C10H18Br2N4Te2Sn (P-1)

This crystal was built from C10H18Br2N4S2Sn (P-1) by replacing S by Te.

Method
The geometry is from r2SCAN+D3(BJ) (our DFT code, 500 eV cutoff) under symmetry constraints. Single-point runs followed with the hybrid HSE06+D3(BJ) (our DFT code).

Computing times, on virtual CPUs of a shared AMD EPYC server
Method | k-points | One run
r2SCAN+D3(BJ) (our DFT code) | 3×3×3 | 91 s on 1 CPU
r2SCAN+D3(BJ) (VASP) | 3×3×3 | not given
r2SCAN+D3(BJ) (our DFT code, second run) | 3×3×3 | 50 s on 1 CPU
HSE12 (VASP) | 2×2×2 | not given
HSE06+D3(BJ) (our DFT code) | 3×3×3 | 1.9 min on 2 CPUs
One run is the wall time to compute the 37-atom cell from scratch, at fixed geometry with those k-points, plus any analysis of its bands, orbitals and charges, which differs between methods. Semilocal runs correct the energies, forces and stresses of HSE06+D3(BJ) (our DFT code) for a coarse k-mesh, and a single run's time leaves them out.

Spin-orbit coupling is left out of the properties listed below, though the crystal holds Te. The formation energy's elemental references include the Br2 molecule and diamond-cubic C. The HSE06+D3(BJ) k-mesh is coarse, which can put its gap about 0.05 eV off.

Properties
Property | Method and value
Band gap (eV) | r2SCAN+D3(BJ) gives 3.11, HSE06+D3(BJ) gives 3.75
Formation energy (eV/atom) | r2SCAN+D3(BJ) gives −0.157
Volume per atom (Å³) | r2SCAN+D3(BJ) gives 12.15

In r2SCAN+D3(BJ) the gap is nearly direct; the valence edge is mainly Te p; the conduction edge is mainly C p and N p. The machine-learned potential MACE-MPA-0+D3(BJ) has no result, as it relaxes the crystal to another structure.

Structure
Triclinic, P-1 (No. 2), with a = 7.089 Å, b = 7.647 Å, c = 8.746 Å, α = 82.5°, β = 80.2°, γ = 75.1°
H 2i (0.335, 0.100, 0.948), 2i (0.140, 0.296, 0.982), 2i (0.378, 0.226, 0.180), 2i (0.316, 0.016, 0.239), 2i (0.137, 0.220, 0.270), 2i (0.369, 0.295, 0.722), 2i (0.261, 0.394, 0.426), 2i (0.172, 0.738, 0.402), 2i (0.678, 0.406, 0.162)
C 2i (0.207, 0.159, 0.029), 2i (0.261, 0.155, 0.189), 2i (0.763, 0.271, 0.373), 2i (0.316, 0.426, 0.662), 2i (0.264, 0.474, 0.517)
N 2i (0.216, 0.661, 0.499), 2i (0.702, 0.416, 0.273)
Te 2i (0.198, 0.001, 0.660)
Br 2i (0.268, 0.680, 0.098)
Sn 1a (0, 0, 0)